Cubic Rb2NaMgF6 from first principles

The starting structure is a calculated one from the Alexandria database (agm002210447).

The geometry is from r2SCAN (our DFT code, 500 eV cutoff) under symmetry constraints. Values from the hybrid HSE06 (our DFT code), PBEsol (our DFT code) and the machine-learned potential PET-MAD-S 1.6 follow a separate relaxation.

Computing times, on virtual CPUs of a shared AMD EPYC server
Method | k-points | One run
r2SCAN (our DFT code) | 6×6×6 | 18 s on 1 CPU
PBEsol (our DFT code) | 6×6×6 | 11 s on 1 CPU
mBEEF (VASP) | 6×6×6 | not given
LAK (VASP) | 6×6×6 | not given
HSE06 (our DFT code) | 6×6×6 | 44 s on 4 CPUs
PET-MAD-S 1.6 | n/a | under 1 s on 1 CPU
One run is the wall time to compute the 10-atom cell from scratch, at fixed geometry with those k-points, plus any analysis of its bands, orbitals and charges, which differs between methods.

HSE06 tends to make a metal's bands too wide and its moments too large, so a GGA is often nearer to measurement. The density of states is a broadened average over interpolated bands, and can be 20% or more from the value at the Fermi level itself. A review of the runs doubts the density of states, as the average over energy may be far from the value at the Fermi level itself, and can even change the other way.

The crystal is cubic, Fm-3m (No. 225), with a = 8.457 Å. Its sites are F 24e (0, 0, 0.267); Na 4a (0, 0, 0); Mg 4b (0, 0, 1/2); Rb 8c (1/4, 1/4, 1/4).

Property | r2SCAN | HSE06 | PBEsol | PET-MAD-S 1.6
Formation energy (eV/atom) | −2.926 | −2.673 | −2.705 | −2.975
Volume per atom (Å³) | 15.12 | 15.61 | 15.24 | 15.10
Bulk modulus (GPa) | n/a | 39 | 40 | 42
Density of states at E_F (states/eV per atom) | 1.61 | 1.18 | 1.62 | n/a
Shear modulus (GPa) | n/a | 13 | 19 | 18
Debye temperature from elasticity (K) | n/a | 258 | 310 | 298
Highest phonon at Γ (cm⁻¹) | 447 | 422 | 436 | 431

It has no band gap in r2SCAN, and the states at the Fermi level are mainly F p. It has none in HSE06 either.

At 0 K, r2SCAN finds no imaginary vibration at the zone centre.